Relaxed structures: K2PdO2

One point defect at a time was put into K2PdO2: O vacancy (7-fold site); Pd vacancy; Li interstitial. The perfect cell has 30 atoms. Its lattice was held, and the atoms relaxed.

K2PdO2 (Cmc21), relaxed in r2SCAN+D3(BJ):
{"group": "Cmc2_1", "cell": {"a": 3.121, "b": 10.952, "c": 9.46}, "sites": [["K", "4a", 0, 0.1029, 0.0066], ["K", "4a", 0, 0.3468, 0.1854], ["O", "4a", 0, 0.0248, 0.2652], ["O", "4a", 0, 0.2125, 0.4456], ["Pd", "4a", 0, 0.3797, 0.852]]}

A neutral O vacancy (7-fold site) in K2PdO2 (Cmc21), 30-atom cell, relaxed in r2SCAN:
29
Lattice="4.7005 5.5212 0 -4.7005 5.5212 0 0 0 9.5453" pbc="T T T"
K 0.003 1.146 0.077
K -1.57 6.667 0.077
K 1.567 6.657 0.078
K -3.134 3.905 1.65
K -0.021 3.822 1.805
K 3.155 3.822 1.805
O 0.048 0.289 2.547
O -1.615 5.81 2.547
O 1.567 5.784 2.543
Pd 0.107 6.848 3.35
Pd 3.026 6.848 3.35
Pd -3.134 6.877 3.39
O -0.045 2.362 4.271
O -1.522 7.884 4.271
K -1.541 4.424 4.811
K -0.026 9.945 4.811
K 1.567 4.332 4.865
K -3.134 7.199 6.532
K -0.04 7.178 6.572
K 3.173 7.178 6.572
O -1.57 5.227 7.3
O 1.567 5.253 7.332
O 0.003 10.748 7.3
Pd -3.134 4.17 8.1
Pd 0.001 4.19 8.135
Pd 3.132 4.19 8.135
O -1.567 3.157 8.987
O 1.567 3.183 9.024
O 0 8.679 8.987

A neutral O vacancy (7-fold site) in K2PdO2 (Cmc21), 30-atom cell, relaxed in PBEsol:
29
Lattice="4.6906 5.4781 0 -4.6906 5.4781 0 0 0 9.5031" pbc="T T T"
K 0.001 1.148 0.078
K -1.565 6.626 0.078
K 1.564 6.616 0.071
K -3.127 3.89 1.653
K -0.021 3.816 1.799
K 3.148 3.816 1.799
O 0.048 0.298 2.544
O -1.611 5.776 2.544
O 1.564 5.756 2.534
Pd 0.104 6.8 3.333
Pd 3.023 6.8 3.333
Pd -3.127 6.828 3.376
O -0.043 2.342 4.24
O -1.521 7.82 4.24
K 1.564 4.289 4.844
K -1.537 4.377 4.791
K -0.027 9.855 4.791
K -3.127 7.12 6.508
K -0.038 7.1 6.541
K 3.165 7.1 6.541
O -1.566 5.174 7.274
O 1.564 5.198 7.304
O 0.002 10.652 7.274
Pd -3.127 4.133 8.067
Pd 0.001 4.152 8.099
Pd 3.126 4.152 8.099
O -1.564 3.135 8.94
O 0.001 8.613 8.94
O 1.564 3.158 8.974

A neutral O vacancy (7-fold site) in K2PdO2 (Cmc21), 30-atom cell, relaxed in r2SCAN+D3(BJ):
29
Lattice="4.6819 5.4761 0 -4.6819 5.4761 0 0 0 9.4596" pbc="T T T"
K 0.003 1.126 0.075
K -1.563 6.603 0.075
K 1.561 6.596 0.077
K -3.121 3.858 1.644
K -0.022 3.776 1.787
K 3.143 3.776 1.787
O 0.046 0.282 2.519
O 1.561 5.726 2.512
O -1.606 5.758 2.519
Pd 0.11 6.793 3.32
Pd 3.011 6.793 3.32
Pd -3.121 6.823 3.361
O -0.047 2.347 4.243
O -1.514 7.823 4.243
K 1.561 4.307 4.82
K -1.543 4.388 4.766
K -0.018 9.865 4.766
K -0.037 7.134 6.509
K 3.159 7.134 6.509
K -3.121 7.156 6.477
O -1.564 5.192 7.226
O 0.003 10.668 7.226
O 1.561 5.219 7.257
Pd -3.121 4.137 8.027
Pd 0.001 4.158 8.061
Pd 3.12 4.158 8.061
O -1.561 3.13 8.917
O 0 8.606 8.917
O 1.561 3.156 8.954

A neutral Pd vacancy in K2PdO2 (Cmc21), 30-atom cell, spin-polarized, relaxed in r2SCAN:
29
Lattice="4.7005 5.5212 0 -4.7005 5.5212 0 0 0 9.5453" pbc="T T T"
K 1.567 6.769 0.079
K -3.134 3.884 1.587
K 0.038 3.803 1.804
K 3.096 3.803 1.804
O -0.003 0.315 2.516
O -1.564 5.837 2.516
O 1.567 5.832 2.558
Pd -3.134 6.857 3.361
Pd 0.001 6.867 3.37
Pd 3.133 6.867 3.37
O 0.01 2.334 4.261
O -1.577 7.855 4.261
O 1.567 7.874 4.252
K -1.549 4.4 4.754
K -0.018 9.922 4.754
K 1.567 4.409 4.967
K -3.134 6.99 6.543
K 0.056 7.385 6.604
K 3.077 7.385 6.604
O -1.252 5.271 7.174
O 4.386 5.271 7.174
O 1.567 5.268 7.42
Pd 0 4.177 8.156
Pd 3.133 4.177 8.156
O 1.567 3.162 9.043
O -1.299 3.103 9.132
O -0.268 8.624 9.132
K 0.064 0.983 9.533
K -1.631 6.504 9.533

A neutral Pd vacancy in K2PdO2 (Cmc21), 30-atom cell, spin-polarized, relaxed in PBEsol:
29
Lattice="4.6906 5.4781 0 -4.6906 5.4781 0 0 0 9.5031" pbc="T T T"
K 1.564 6.731 0.071
K -3.127 3.871 1.559
K 0.032 3.793 1.791
K 3.095 3.793 1.791
O -0.004 0.327 2.511
O -1.56 5.805 2.511
O 1.564 5.8 2.551
Pd -3.127 6.807 3.344
Pd 0.001 6.816 3.356
Pd 3.126 6.816 3.356
O 0.01 2.311 4.229
O -1.574 7.789 4.229
O 1.564 7.803 4.228
K -1.545 4.36 4.74
K -0.019 9.838 4.74
K 1.564 4.359 4.947
K -3.127 6.894 6.517
K 0.053 7.31 6.588
K 3.074 7.31 6.588
O -1.263 5.213 7.145
O 4.39 5.213 7.145
O 1.564 5.219 7.38
Pd 0.011 4.141 8.12
Pd 3.116 4.141 8.12
O 1.564 3.162 9.007
O -1.306 3.082 9.098
O -0.258 8.56 9.098
K 0.059 0.985 9.487
K -1.623 6.463 9.487

A neutral Pd vacancy in K2PdO2 (Cmc21), 30-atom cell, spin-polarized, relaxed in r2SCAN+D3(BJ):
29
Lattice="4.6819 5.4761 0 -4.6819 5.4761 0 0 0 9.4596" pbc="T T T"
K 1.561 6.705 0.076
K -3.121 3.84 1.572
K 0.036 3.762 1.792
K 3.085 3.762 1.792
O -0.003 0.308 2.485
O -1.557 5.784 2.485
O 1.561 5.776 2.526
Pd -3.121 6.801 3.331
Pd 0.001 6.81 3.339
Pd 3.12 6.81 3.339
O 0.01 2.317 4.235
O -1.571 7.793 4.235
O 1.561 7.813 4.22
K -1.546 4.371 4.713
K -0.014 9.847 4.713
K 1.561 4.38 4.913
K -3.121 6.954 6.489
K 0.06 7.337 6.548
K 3.061 7.337 6.548
O -1.26 5.231 7.105
O 4.381 5.231 7.105
O 1.561 5.23 7.341
Pd -0.002 4.143 8.08
Pd 3.123 4.143 8.08
O 1.561 3.135 8.968
O -1.306 3.076 9.055
O -0.255 8.553 9.055
K 0.069 0.966 9.445
K -1.63 6.442 9.445

A neutral Li interstitial in K2PdO2 (Cmc21), 30-atom cell, spin-polarized, relaxed in r2SCAN:
31
Lattice="4.7005 5.5212 0 -4.7005 5.5212 0 0 0 9.5453" pbc="T T T"
K -1.547 6.738 0.035
K 1.547 6.738 0.035
K 0 1.214 0.112
K -3.145 3.803 1.704
K 3.145 3.803 1.704
K 0 3.988 1.767
O -1.752 5.806 2.408
O 1.752 5.806 2.408
O 0 0.215 2.538
Pd 0 6.827 3.24
Pd -3.181 6.811 3.391
Pd 3.181 6.811 3.391
O -1.717 7.832 4.306
O 1.717 7.832 4.306
O 0 2.275 4.466
K 0 9.52 4.574
K -1.55 4.483 4.768
K 1.55 4.483 4.768
Li 0 0.708 5.354
K 0 7.191 6.414
K -2.969 7.49 6.685
K 2.969 7.49 6.685
O 0 10.895 7.036
O -1.551 5.352 7.267
O 1.551 5.352 7.267
Pd -3.143 4.34 8.033
Pd 3.143 4.34 8.033
Pd 0 4.322 8.121
O 0 8.819 8.855
O -1.606 3.346 9.012
O 1.606 3.346 9.012

A neutral Li interstitial in K2PdO2 (Cmc21), 30-atom cell, spin-polarized, relaxed in PBEsol (doubtful):
31
Lattice="4.6906 5.4781 0 -4.6906 5.4781 0 0 0 9.5031" pbc="T T T"
K 0 1.248 0.034
K -1.541 6.666 0.038
K 1.541 6.666 0.038
K -3.132 3.833 1.664
K 3.132 3.833 1.664
K 0 3.921 1.74
O 0 0.245 2.507
O -1.654 5.776 2.455
O 1.654 5.776 2.455
Pd 0 6.769 3.284
Pd -3.16 6.761 3.357
Pd 3.16 6.761 3.357
O -1.645 7.732 4.241
O 1.645 7.732 4.241
O 0 2.278 4.366
K 0 9.455 4.591
K -1.567 4.419 4.777
K 1.567 4.419 4.777
Li 0 0.741 5.324
K 0 7.095 6.453
K -2.95 7.43 6.679
K 2.95 7.43 6.679
O 0 10.827 6.981
O -1.581 5.304 7.23
O 1.581 5.304 7.23
Pd -3.165 4.302 7.997
Pd 3.165 4.302 7.997
Pd 0 4.28 8.083
O 0 8.724 8.84
O -1.634 3.321 8.982
O 1.634 3.321 8.982

A neutral Li interstitial in K2PdO2 (Cmc21), 30-atom cell, spin-polarized, relaxed in r2SCAN+D3(BJ):
31
Lattice="4.6819 5.4761 0 -4.6819 5.4761 0 0 0 9.4596" pbc="T T T"
K -1.541 6.675 0.036
K 1.541 6.675 0.036
K 0 1.198 0.096
K -3.135 3.755 1.695
K 3.135 3.755 1.695
K 0 3.932 1.765
O -1.744 5.75 2.383
O 1.744 5.75 2.383
O 0 0.214 2.496
Pd 0 6.768 3.209
Pd -3.169 6.761 3.353
Pd 3.169 6.761 3.353
O -1.707 7.77 4.275
O 1.707 7.77 4.275
O 0 2.281 4.418
K 0 9.454 4.532
K -1.543 4.456 4.726
K 1.543 4.456 4.726
Li 0 0.714 5.3
K 0 7.149 6.363
K -2.958 7.434 6.62
K 2.958 7.434 6.62
O 0 10.81 6.971
O -1.545 5.313 7.196
O 1.545 5.313 7.196
Pd -3.131 4.303 7.964
Pd 0 4.284 8.049
Pd 3.131 4.303 7.964
O 0 8.74 8.787
O -1.598 3.314 8.942
O 1.598 3.314 8.942
